Hexagonal KAlGe from first principles

The starting structure is a calculated one from the Alexandria database (agm001259195).

VASP relaxed the cell in r2SCAN, with PBE PAW potentials (Al, K_sv, Ge_d), a 500 eV cutoff, Gaussian smearing of 0.1 eV. That geometry also served for the hybrid HSE06 (VASP) and RPA@r2SCAN (VASP). A copy was also relaxed with PBEsol (Quantum ESPRESSO).

Computing times, on virtual CPUs of a shared Intel Xeon server
Method | k-points | One run
r2SCAN (VASP) | 10×10×7 | not given
r2SCAN (GPAW) | 10×10×7 | 81 s on 2 CPUs
PBEsol (Quantum ESPRESSO) | 10×10×7 | not given
r2SCAN+rVV10 (VASP) | 10×10×7 | not given
TASK (VASP) | 10×10×7 | not given
HSE06 (VASP) | 10×10×6 | not given
RPA@r2SCAN (VASP) | n/a | not given
One run is the wall time to compute the 3-atom cell from scratch, at fixed geometry with those k-points, plus any analysis of its bands, orbitals and charges, which differs between methods. HSE06 (VASP) takes its exact exchange from every second k-point along each axis. The RPA's time for a cell covers about twenty starts of its program, on the primitive cell and several k-meshes, which count as one run.

The HSE06 k-mesh misses a band edge, which was reached by a step of 0.11 eV along the r2SCAN bands. The RPA's numerical error is about 5 meV per atom in a crystal with a clear gap and 15 in one without, or at times three times that, so it doesn't resolve smaller differences.

Band gap (eV): r2SCAN gives 0.46, HSE06 gives 0.60, PBEsol gives 0.24
Formation energy (eV/atom): r2SCAN gives −0.224, PBEsol gives −0.127, RPA@r2SCAN gives −0.228
Volume per atom (Å³): r2SCAN gives 28.86, PBEsol gives 28.42

In r2SCAN the gap is indirect; the valence edge is mainly Ge p.

A sample of this composition has been made, with a cell that fits P4/nmm (Ikenobe et al., 2024).

At 0 K, the machine-learned potential MACE-MPA-0 finds no imaginary vibration in a supercell of 24 atoms.

{"space_group": "P-6m2 (No. 187)", "abc_angstrom": [4.26, 4.26, 5.511], "angles": [90, 90, 120], "sites": [["Al", "1d", 0.3333, 0.6667, 0.5], ["K", "1a", 0, 0, 0], ["Ge", "1f", 0.6667, 0.3333, 0.5]]}